Relaxed structures: MnSe

One point defect at a time was put into MnSe: Mn vacancy; Se vacancy; O interstitial. The perfect cell has 36 atoms. Its lattice was held, and the atoms relaxed.

A neutral Mn vacancy in MnSe (P-3m1), 36-atom cell, spin-polarized, relaxed in PBEsol (VASP):
{"group": "R-3m", "cell": {"a": 11.043, "c": 18.139}, "sites": [["Mn", "3b", 0, 0, 0.5], ["Mn", "6c", 0, 0, 0.1616], ["Mn", "6c", 0, 0, 0.3297], ["Mn", "18f", 0, 0.3272, 0], ["Mn", "18g", 0, 0.3271, 0.5], ["Se", "18h", 0.1094, 0.5547, 0.7506], ["Se", "18h", 0.1099, 0.2198, 0.4133], ["Se", "18h", 0.1102, 0.5551, 0.4188]]}

A neutral O interstitial in MnSe (P-3m1), 36-atom cell, spin-polarized, relaxed in PBEsol (VASP):
{"group": "R3m", "cell": {"a": 11.043, "c": 18.139}, "sites": [["Mn", "9b", 0.0906, 0.5453, 0.2278], ["Mn", "9b", 0.1069, 0.5534, 0.7236], ["Mn", "9b", 0.1072, 0.2145, 0.387], ["Mn", "9b", 0.1083, 0.5541, 0.3903], ["Mn", "9b", 0.1088, 0.5544, 0.8887], ["Mn", "9b", 0.1091, 0.2182, 0.8873], ["O", "3a", 0, 0, 0.4102], ["Se", "3a", 0, 0, 0.1392], ["Se", "3a", 0, 0, 0.5158], ["Se", "3a", 0, 0, 0.8055], ["Se", "9b", 0.2171, 0.1086, 0.9758], ["Se", "9b", 0.2184, 0.4368, 0.9663], ["Se", "9b", 0.2193, 0.4387, 0.3103], ["Se", "18c", 0.0013, 0.3306, 0.4717]]}
